Crystal record: Pd3Cu2 (P4/mmm)

The starting structure is a calculated one from the Alexandria database (agm005529495).

Structure relaxed by r2SCAN in our DFT code. Also run on that structure: the hybrid HSE06 (our DFT code). Relaxed separately: PBEsol (our DFT code) and the machine-learned potential SevenNet-0.

Computing times, on virtual CPUs of a shared AMD EPYC server
Method | k-points | One run
r2SCAN (our DFT code) | 13×13×2 | 85 s on 1 CPU
r2SCAN (VASP) | 13×13×2 | not given
PBEsol (our DFT code) | 13×13×2 | 48 s on 1 CPU
HSE06 (our DFT code) | 12×12×2 | 52 s on 8 CPUs
HSEsol (our DFT code) | 12×12×2 | 52 s on 8 CPUs
SevenNet-0 | n/a | under 1 s on 1 CPU
One run is the wall time to compute the 10-atom cell from scratch, at fixed geometry with those k-points, plus any analysis of its bands, orbitals and charges, which differs between methods.

HSE06 tends to make a metal's bands too wide and its moments too large, so a GGA is often nearer to measurement. The density of states is a broadened average over interpolated bands, and can be 20% or more from the value at the Fermi level itself.

Property | Method and value
Formation energy (eV/atom) | r2SCAN gives −0.093, PBEsol gives −0.076, SevenNet-0 gives −0.107
Volume per atom (Å³) | r2SCAN gives 13.61, PBEsol gives 13.33, SevenNet-0 gives 14.12
Bulk modulus (GPa) | PBEsol gives 189, SevenNet-0 gives 159
Density of states at E_F (states/eV per atom) | r2SCAN gives 0.90, HSE06 gives 0.48, PBEsol gives 1.06
Shear modulus (GPa) | PBEsol gives 53, SevenNet-0 gives 35
Debye temperature from elasticity (K) | PBEsol gives 309, SevenNet-0 gives 254
Highest phonon at Γ (cm⁻¹) | PBEsol gives 244, SevenNet-0 gives 202

It has no band gap in r2SCAN, and the states at the Fermi level are mainly Pd d. It has none in HSE06 or HSEsol either.

At 0 K, PBEsol finds no imaginary vibration at the zone centre, though SevenNet-0 finds a vibration that is very soft or unstable.

Tetragonal, P4/mmm (No. 123), with a = 2.746 Å, c = 18.043 Å
Cu 2h (1/2, 1/2, 0.0972), 2h (1/2, 1/2, 0.2917)
Pd 1a (0, 0, 0), 1d (1/2, 1/2, 1/2), 2g (0, 0, 0.1944), 2g (0, 0, 0.3886)